Relaxed structures: MgGa2SiAs4

The Mg and Ga atoms of MgGa2SiAs4 were arranged in different patterns on the sites that they share. All patterns used one cell of 16 atoms with 6 of these sites, and the atoms and the lattice relaxed.

MgGa2SiAs4 (Fmm2), relaxed in HSE06 (VASP):
{"group": "Fmm2", "cell": {"a": 8.163, "b": 8.166, "c": 11.11}, "sites": [["As", "8c", 0, 0.2336, 0.3753], ["As", "8d", 0.2336, 0, 0.6248], ["Ga", "8b", 0.25, 0.25, 0.25], ["Mg", "4a", 0, 0, 0], ["Si", "4a", 0, 0, 0.5]]}

MgGa2SiAs4 (Fmm2), relaxed in PBEsol (VASP):
{"group": "Fmm2", "cell": {"a": 8.159, "b": 8.165, "c": 11.088}, "sites": [["As", "8c", 0, 0.2342, 0.3748], ["As", "8d", 0.2343, 0, 0.6252], ["Ga", "8b", 0.25, 0.25, 0.25], ["Mg", "4a", 0, 0, 0.9999], ["Si", "4a", 0, 0, 0.5]]}

MgGa2SiAs4 (Fmm2), relaxed in r2SCAN (VASP):
{"group": "Fmm2", "cell": {"a": 8.159, "b": 8.16, "c": 11.105}, "sites": [["As", "8c", 0, 0.2341, 0.3752], ["As", "8d", 0.2341, 0, 0.6248], ["Ga", "8b", 0.25, 0.25, 0.2501], ["Mg", "4a", 0, 0, 0.9999], ["Si", "4a", 0, 0, 0.5]]}

MgGa2SiAs4 (Fmm2), relaxed in SG4 (VASP):
{"group": "Fmm2", "cell": {"a": 8.148, "b": 8.154, "c": 11.042}, "sites": [["As", "8c", 0, 0.2339, 0.3749], ["As", "8d", 0.2339, 0, 0.6252], ["Ga", "8b", 0.25, 0.25, 0.25], ["Mg", "4a", 0, 0, 0.9999], ["Si", "4a", 0, 0, 0.5]]}

MgGa2SiAs4 (C2), relaxed in HSE06 (VASP):
{"group": "C2", "cell": {"a": 8.039, "b": 11.45, "c": 5.685, "beta": 134.99}, "sites": [["As", "4c", 0.2329, 0.6201, 0.4812], ["As", "4c", 0.2483, 0.3799, 0.0153], ["Ga", "2a", 0, 0.0001, 0], ["Ga", "2b", 0, 0.75, 0.5], ["Mg", "2b", 0, 0.25, 0.5], ["Si", "2a", 0, 0.5, 0]]}

MgGa2SiAs4 (C2), relaxed in PBEsol (VASP):
{"group": "C2", "cell": {"a": 8.039, "b": 11.423, "c": 5.686, "beta": 134.97}, "sites": [["As", "4c", 0.2334, 0.6205, 0.9838], ["As", "4c", 0.2495, 0.3796, 0.4831], ["Ga", "2a", 0, 0, 0], ["Ga", "2b", 0, 0.75, 0.5], ["Mg", "2b", 0, 0.2499, 0.5], ["Si", "2a", 0, 0.4999, 0]]}

MgGa2SiAs4 (C2), relaxed in r2SCAN (VASP):
{"group": "C2", "cell": {"a": 8.039, "b": 11.435, "c": 5.685, "beta": 134.97}, "sites": [["As", "4c", 0.2331, 0.6204, 0.9844], ["As", "4c", 0.2486, 0.3796, 0.4823], ["Ga", "2a", 0, 0.0002, 0], ["Ga", "2b", 0, 0.7502, 0.5], ["Mg", "2b", 0, 0.2497, 0.5], ["Si", "2a", 0, 0.4998, 0]]}

MgGa2SiAs4 (C2), relaxed in SG4 (VASP):
{"group": "C2", "cell": {"a": 8.018, "b": 11.402, "c": 5.672, "beta": 134.97}, "sites": [["As", "4c", 0.233, 0.6203, 0.9838], ["As", "4c", 0.2493, 0.3797, 0.4825], ["Ga", "2a", 0, 0, 0], ["Ga", "2b", 0, 0.75, 0.5], ["Mg", "2b", 0, 0.2499, 0.5], ["Si", "2a", 0, 0.4999, 0]]}

MgGa2SiAs4 (Aem2), relaxed in HSE06 (VASP):
{"group": "Aem2", "cell": {"a": 8.029, "b": 7.986, "c": 11.548}, "sites": [["As", "4c", 0.0036, 0.25, 0.1226], ["As", "4c", 0.4843, 0.25, 0.1389], ["As", "8d", 0.244, 0.0091, 0.3699], ["Ga", "4a", 0, 0, 0.4946], ["Ga", "4c", 0.2529, 0.25, 0.7497], ["Mg", "4b", 0.5, 0, 0.0043], ["Si", "4c", 0.2421, 0.25, 0.2499]]}

MgGa2SiAs4 (Aem2), relaxed in PBEsol (VASP):
{"group": "Aem2", "cell": {"a": 8.03, "b": 7.977, "c": 11.537}, "sites": [["As", "4c", 0.002, 0.25, 0.1217], ["As", "4c", 0.4846, 0.25, 0.1394], ["As", "8d", 0.244, 0.0084, 0.3702], ["Ga", "4a", 0, 0, 0.4944], ["Ga", "4c", 0.2525, 0.25, 0.7498], ["Mg", "4b", 0.5, 0, 0.0045], ["Si", "4c", 0.241, 0.25, 0.2497]]}

MgGa2SiAs4 (Aem2), relaxed in r2SCAN (VASP):
{"group": "Aem2", "cell": {"a": 8.03, "b": 7.984, "c": 11.537}, "sites": [["As", "4c", 0.0033, 0.25, 0.1221], ["As", "4c", 0.4852, 0.25, 0.139], ["As", "8d", 0.2442, 0.0089, 0.3702], ["Ga", "4a", 0, 0, 0.4943], ["Ga", "4c", 0.2522, 0.25, 0.75], ["Mg", "4b", 0.5, 0, 0.0045], ["Si", "4c", 0.2426, 0.25, 0.2497]]}

MgGa2SiAs4 (Aem2), relaxed in SG4 (VASP):
{"group": "Aem2", "cell": {"a": 8.009, "b": 7.953, "c": 11.52}, "sites": [["As", "4c", 0.0016, 0.25, 0.1219], ["As", "4c", 0.4835, 0.25, 0.1396], ["As", "8d", 0.244, 0.0086, 0.3701], ["Ga", "4a", 0, 0, 0.4945], ["Ga", "4c", 0.2531, 0.25, 0.7497], ["Mg", "4b", 0.5, 0, 0.0043], ["Si", "4c", 0.2401, 0.25, 0.2498]]}

MgGa2SiAs4 (Ama2), relaxed in HSE06 (VASP):
{"group": "Ama2", "cell": {"a": 8.003, "b": 8.03, "c": 11.554}, "sites": [["As", "4b", 0.25, 0.0082, 0.3723], ["As", "4b", 0.25, 0.49, 0.3676], ["As", "8c", 0.0093, 0.2506, 0.1296], ["Ga", "4a", 0, 0, 0.5049], ["Ga", "4b", 0.25, 0.2403, 0.7496], ["Mg", "4a", 0, 0, 0.9962], ["Si", "4b", 0.25, 0.2587, 0.2501]]}

MgGa2SiAs4 (Ama2), relaxed in PBEsol (VASP):
{"group": "Ama2", "cell": {"a": 7.995, "b": 8.034, "c": 11.553}, "sites": [["As", "4b", 0.25, 0.007, 0.3727], ["As", "4b", 0.25, 0.4907, 0.3674], ["As", "8c", 0.0083, 0.2505, 0.1293], ["Ga", "4a", 0, 0, 0.505], ["Ga", "4b", 0.25, 0.2407, 0.7497], ["Mg", "4a", 0, 0, 0.9965], ["Si", "4b", 0.25, 0.2582, 0.2501]]}

MgGa2SiAs4 (Ama2), relaxed in r2SCAN (VASP):
{"group": "Ama2", "cell": {"a": 8.003, "b": 8.03, "c": 11.54}, "sites": [["As", "4b", 0.25, 0.0076, 0.3728], ["As", "4b", 0.25, 0.4904, 0.3675], ["As", "8c", 0.0089, 0.2502, 0.1294], ["Ga", "4a", 0, 0, 0.5053], ["Ga", "4b", 0.25, 0.2404, 0.7495], ["Mg", "4a", 0, 0, 0.9959], ["Si", "4b", 0.25, 0.2589, 0.2502]]}

MgGa2SiAs4 (Ama2), relaxed in SG4 (VASP):
{"group": "Ama2", "cell": {"a": 7.973, "b": 8.012, "c": 11.532}, "sites": [["As", "4b", 0.25, 0.0073, 0.3726], ["As", "4b", 0.25, 0.4905, 0.3673], ["As", "8c", 0.0086, 0.2503, 0.1294], ["Ga", "4a", 0, 0, 0.5051], ["Ga", "4b", 0.25, 0.2409, 0.7497], ["Mg", "4a", 0, 0, 0.9964], ["Si", "4b", 0.25, 0.258, 0.2501]]}
